Relaxed structures: Pb2FeTaO6

Biaxial strain was applied to Pb2FeTaO6 in the (110) plane. Positive strain is tensile. Indices refer to the conventional cell of the ordered crystal (P4/mmm). The atoms and the rest of the lattice relaxed, so that the only stress is the imposed one.

Pb2FeTaO6 (P4/mmm), spin-polarized, not the ground state, unstable to distortion according to a learned potential, relaxed in r2SCAN (VASP):
{"group": "P4/mmm", "cell": {"a": 3.984, "c": 8.103}, "sites": [["Fe", "1a", 0, 0, 0], ["O", "2e", 0, 0.5, 0.5], ["O", "2f", 0, 0.5, 0], ["O", "2g", 0, 0, 0.2558], ["Pb", "2h", 0.5, 0.5, 0.2166], ["Ta", "1b", 0, 0, 0.5]]}

Pb2FeTaO6 (P4/mmm), spin-polarized, not the ground state, unstable to distortion according to a learned potential, relaxed in MS2 (VASP) (doubtful):
{"group": "P4/mmm", "cell": {"a": 3.94, "c": 7.903}, "sites": [["Fe", "1a", 0, 0, 0], ["O", "2e", 0, 0.5, 0.5], ["O", "2f", 0, 0.5, 0], ["O", "2g", 0, 0, 0.2496], ["Pb", "2h", 0.5, 0.5, 0.2182], ["Ta", "1b", 0, 0, 0.5]]}

Pb2FeTaO6 (P4/mmm), -1.2% biaxial strain in the (110) plane, spin-polarized, not the ground state, relaxed in r2SCAN (VASP):
{"group": "Cmmm", "cell": {"a": 5.567, "b": 5.689, "c": 8.006}, "sites": [["Fe", "2a", 0, 0, 0], ["O", "4e", 0.25, 0.25, 0], ["O", "4f", 0.25, 0.25, 0.5], ["O", "4k", 0, 0, 0.2545], ["Pb", "4l", 0, 0.5, 0.217], ["Ta", "2d", 0, 0, 0.5]]}

Pb2FeTaO6 (P4/mmm), -1.2% biaxial strain in the (110) plane, spin-polarized, not the ground state, relaxed in PBEsol (VASP) (doubtful):
{"group": "Cmmm", "cell": {"a": 5.515, "b": 5.628, "c": 7.95}, "sites": [["Fe", "2a", 0, 0, 0], ["O", "4e", 0.25, 0.25, 0], ["O", "4f", 0.25, 0.25, 0.5], ["O", "4k", 0, 0, 0.2515], ["Pb", "4l", 0, 0.5, 0.2167], ["Ta", "2d", 0, 0, 0.5]]}

Pb2FeTaO6 (P4/mmm), -2.4% biaxial strain in the (110) plane, spin-polarized, not the ground state, relaxed in r2SCAN (VASP):
{"group": "Cmmm", "cell": {"a": 5.499, "b": 5.745, "c": 7.909}, "sites": [["Fe", "2a", 0, 0, 0], ["O", "4e", 0.25, 0.25, 0], ["O", "4f", 0.25, 0.25, 0.5], ["O", "4k", 0, 0, 0.2533], ["Pb", "4l", 0, 0.5, 0.2175], ["Ta", "2d", 0, 0, 0.5]]}

Pb2FeTaO6 (P4/mmm), -2.4% biaxial strain in the (110) plane, spin-polarized, not the ground state, relaxed in PBEsol (VASP) (doubtful):
{"group": "Cmmm", "cell": {"a": 5.448, "b": 5.672, "c": 7.854}, "sites": [["Fe", "2a", 0, 0, 0], ["O", "4e", 0.25, 0.25, 0], ["O", "4f", 0.25, 0.25, 0.5], ["O", "4k", 0, 0, 0.249], ["Pb", "4l", 0, 0.5, 0.2165], ["Ta", "2d", 0, 0, 0.5]]}

Pb2FeTaO6 (P4/mmm), -3.6% biaxial strain in the (110) plane, spin-polarized, not the ground state, relaxed in r2SCAN (VASP):
{"group": "Cmmm", "cell": {"a": 5.432, "b": 5.803, "c": 7.812}, "sites": [["Fe", "2a", 0, 0, 0], ["O", "4e", 0.25, 0.25, 0], ["O", "4f", 0.25, 0.25, 0.5], ["O", "4k", 0, 0, 0.2522], ["Pb", "4l", 0, 0.5, 0.2181], ["Ta", "2d", 0, 0, 0.5]]}

Pb2FeTaO6 (P4/mmm), -3.6% biaxial strain in the (110) plane, spin-polarized, not the ground state, relaxed in PBEsol (VASP) (doubtful):
{"group": "Cmmm", "cell": {"a": 5.381, "b": 5.731, "c": 7.757}, "sites": [["Fe", "2a", 0, 0, 0], ["O", "4e", 0.25, 0.25, 0], ["O", "4f", 0.25, 0.25, 0.5], ["O", "4k", 0, 0, 0.2472], ["Pb", "4l", 0, 0.5, 0.2171], ["Ta", "2d", 0, 0, 0.5]]}

Pb2FeTaO6 (P4/mmm), -3.6% biaxial strain in the (110) plane, spin-polarized, not the ground state, relaxed in MS2 (VASP) (doubtful):
{"group": "Cmmm", "cell": {"a": 5.388, "b": 5.763, "c": 7.528}, "sites": [["Fe", "2a", 0, 0, 0], ["O", "4e", 0.25, 0.25, 0], ["O", "4f", 0.25, 0.25, 0.5], ["O", "4k", 0, 0, 0.2443], ["Pb", "4l", 0, 0.5, 0.2171], ["Ta", "2d", 0, 0, 0.5]]}

Pb2FeTaO6 (P4/mmm), -3.6% biaxial strain in the (110) plane, other dimensions held, spin-polarized, not the ground state, relaxed in r2SCAN (VASP):
{"group": "Cmmm", "cell": {"a": 5.432, "b": 5.635, "c": 7.812}, "sites": [["Fe", "2a", 0, 0, 0], ["O", "4e", 0.25, 0.25, 0], ["O", "4f", 0.25, 0.25, 0.5], ["O", "4k", 0, 0, 0.2521], ["Pb", "4l", 0, 0.5, 0.2186], ["Ta", "2d", 0, 0, 0.5]]}

Pb2FeTaO6 (P4/mmm), -3.6% biaxial strain in the (110) plane, other dimensions held, spin-polarized, not the ground state, relaxed in PBEsol (VASP) (doubtful):
{"group": "Cmmm", "cell": {"a": 5.381, "b": 5.582, "c": 7.757}, "sites": [["Fe", "2a", 0, 0, 0], ["O", "4e", 0.25, 0.25, 0], ["O", "4f", 0.25, 0.25, 0.5], ["O", "4k", 0, 0, 0.2469], ["Pb", "4l", 0, 0.5, 0.2174], ["Ta", "2d", 0, 0, 0.5]]}
